Magnetic moments of Mn4CP2 (P-62m)

The starting structure is that of V4CP2 (P-62m), with V replaced by Mn.

VASP relaxed the atoms and the lattice in PBE, with PBE PAW potentials (C, P, Mn_pv), a 520 eV cutoff, Gaussian smearing of 0.1 eV and 3×3×9 k-points along the computed cell's own vectors. The spins are collinear and spin–orbit coupling is left out, so no moment has an orbital part. An atom's moment is the part within a sphere round it, so the atoms' moments needn't add up to the cell's. In a test, such moments on V to Ni lay typically 0.2 to 0.4 μB from measured ordered moments. In a test, a search of spin orders like the one below ended with antiparallel spins for three in four known antiferromagnets, and with parallel ones for seven in eight ferromagnets.

Computing times, on virtual CPUs of a shared Intel Xeon server
Method | k-points | Work | Runs | Total CPU time
PBE (VASP) | 3×3×9 | 1 cell of 21 atoms, relaxed | 5 | 8.5 h
A total includes any relaxation, mostly from another method's geometry, and further runs for band edges, spin states, other properties or references, whose cells and meshes can differ.

The PBE formation energy is against the pure elements, each relaxed by the same method, and has no fitted corrections. In a test on known compounds, such values lay typically 0.05 eV per atom from measured enthalpies, and over 0.18 in one case of ten. It doesn't show whether the crystal is stable against other compounds.

The crystal is hexagonal, P-62m (No. 189), with a = 9.265 Å, c = 3.073 Å. These and the sites are of the conventional cell, and the computed one has 21 atoms.

Element | Site | Position | Spin moment in PBE (μB)
C | 3f | 0, 0.6624, 0 | −0.13
P | 1a | 0, 0, 0 | −0.06
P | 2d | 1/3, 2/3, 1/2 | −0.07
P | 3g | 0, 0.2832, 1/2 | −0.09
Mn | 3g | 0, 0.8072, 1/2 | 1.82
Mn | 3g | 0, 0.5292, 1/2 | 2.06
Mn | 6j | 0.2112, 0.4508, 0 | 1.78

Property | Method and value
Net spin moment of the 21-atom cell | PBE gives 21.33 μB
Formation energy | PBE gives −0.356 eV/atom
Volume | PBE gives 10.88 Å³ per atom

In PBE the state given has parallel spins, and no gap or one of under 0.1 eV. Its spins started with sizes of 4 μB on Mn. The crystal was first relaxed from a start with parallel spins, and two other patterns of signs were then tried at that geometry. The first state is the one given. The nearest other had antiparallel spins that don't cancel, with a net moment of 2.87 μB for this cell, and lay 84 meV per atom of Mn above it. An order that wasn't tried may lie lower. The relaxation kept the symmetry of the atoms and their starting spins. Any distortions of under 0.02 Å were then averaged out.